Crystal record: CoZnTe2 (P-3m1)

The starting structure is that of CoNiTe2 (P-3m1), with Ni replaced by Zn.

Method
The geometry is from PBEsol (VASP, 450 eV cutoff) under symmetry constraints. Values from the machine-learned potential SevenNet-l3i5 follow a separate relaxation.

Computing times, on virtual CPUs of a shared server
Method | k-points | One run
PBEsol (VASP) | 10×10×7 | 39 s on 1 CPU
SevenNet-l3i5 | n/a | under 1 s on 1 CPU
One run is the wall time to compute the 4-atom cell from scratch, at fixed geometry with those k-points, plus any analysis of its bands, orbitals and charges, which differs between methods.

The density of states is a broadened average over interpolated bands, and can be 20% or more from the value at the Fermi level itself. The properties listed below are for a state with no moment on Co. The Fermi velocity is from interpolated bands, which at times puts it 10 to 20% too low.

Structure
The crystal is trigonal (P-3m1). Its primitive cell in JSON:
{"lattice_angstrom": [[4.1881, 0.0, 0.0], [-2.0941, 3.627, 0.0], [0.0, 0.0, 5.1527]], "species": ["Co", "Zn", "Te", "Te"], "fractional": [[0.0, 0.0, 0.5], [0.0, 0.0, 0.0], [0.3333, 0.6667, 0.2849], [0.6667, 0.3333, 0.7151]]}

Properties
Property | Method and value
Formation energy (eV/atom) | PBEsol gives −0.083, SevenNet-l3i5 gives −0.147
Volume per atom (Å³) | PBEsol gives 19.57, SevenNet-l3i5 gives 20.14
Bulk modulus (GPa) | PBEsol gives 90, SevenNet-l3i5 gives 66
Density of states at E_F (states/eV per atom) | PBEsol gives 0.69
Shear modulus (GPa) | PBEsol gives 31, SevenNet-l3i5 gives 24
Debye temperature from elasticity (K) | PBEsol gives 245, SevenNet-l3i5 gives 215
Highest phonon at Γ (cm⁻¹) | PBEsol gives 203, SevenNet-l3i5 gives 141
Mean Fermi velocity (10⁵ m/s) | PBEsol gives 4.5

It has no band gap in PBEsol. Local-orbital PBEsol in the program SIESTA disagrees on the formation energy, giving 0.047 eV/atom.

Stability
At 0 K, PBEsol finds no imaginary vibration at the zone centre.